Relaxed structures: CaCo4In6

Films of CaCo4In6 were cut with (001) or (100) faces. Each has the bulk's composition, and bare surfaces. Indices refer to the conventional cell of the ordered crystal (I-42m). The in-plane lattice was held at the bulk's, and all atoms relaxed.

The (100) surface of CaCo4In6 (I-42m), 9.9 Å film, spin-polarized, relaxed in r2SCAN:
33
Lattice="9.5623 0 0 0 6.7604 0 0 0 22.1092" pbc="T T F"
In 2.236 1.799 6.582
In 7.326 4.961 6.582
Co 8.729 2.59 6.875
Co 0.834 4.17 6.875
In 4.781 0 7.521
In 0 0 7.554
Ca 4.781 3.38 7.763
Co 0.632 2.337 8.657
Co 8.93 4.423 8.657
In 7.474 2.039 9.077
In 2.089 4.721 9.077
In 2.709 1.246 9.805
In 6.853 5.515 9.805
Co 5.341 0.995 10.009
Co 4.222 5.766 10.009
Ca 0 0 11.055
In 0 3.38 11.055
In 4.781 3.38 11.055
Co 4.222 0.995 12.1
Co 5.341 5.766 12.1
In 6.853 1.246 12.304
In 2.709 5.515 12.304
In 2.089 2.039 13.033
In 7.474 4.721 13.033
Co 8.93 2.337 13.452
Co 0.632 4.423 13.452
Ca 4.781 3.38 14.346
In 0 0 14.555
In 4.781 0 14.588
Co 0.834 2.59 15.235
Co 8.729 4.17 15.235
In 7.326 1.799 15.527
In 2.236 4.961 15.527

The (100) surface of CaCo4In6 (I-42m), 9.9 Å film, spin-polarized, relaxed in PBEsol:
33
Lattice="9.521 0 0 0 6.6126 0 0 0 22.1092" pbc="T T F"
In 2.163 1.804 6.651
In 7.358 4.809 6.651
Co 8.73 2.556 6.961
Co 0.791 4.056 6.961
In 4.76 0 7.642
In 0 0 7.683
Ca 4.76 3.306 7.832
Co 0.651 2.269 8.747
Co 8.87 4.344 8.747
In 7.456 2.089 9.154
In 2.065 4.524 9.154
In 2.724 1.209 9.8
In 6.797 5.403 9.8
Co 5.397 0.993 10.06
Co 4.124 5.619 10.06
Ca 0 0 11.055
In 0 3.306 11.055
In 4.76 3.306 11.055
Co 4.124 0.993 12.05
Co 5.397 5.619 12.05
In 6.797 1.209 12.309
In 2.724 5.403 12.309
In 2.065 2.089 12.955
In 7.456 4.524 12.955
Co 8.87 2.269 13.362
Co 0.651 4.344 13.362
Ca 4.76 3.306 14.278
In 0 0 14.426
In 4.76 0 14.467
Co 0.791 2.556 15.149
Co 8.73 4.056 15.149
In 7.358 1.804 15.458
In 2.163 4.809 15.458
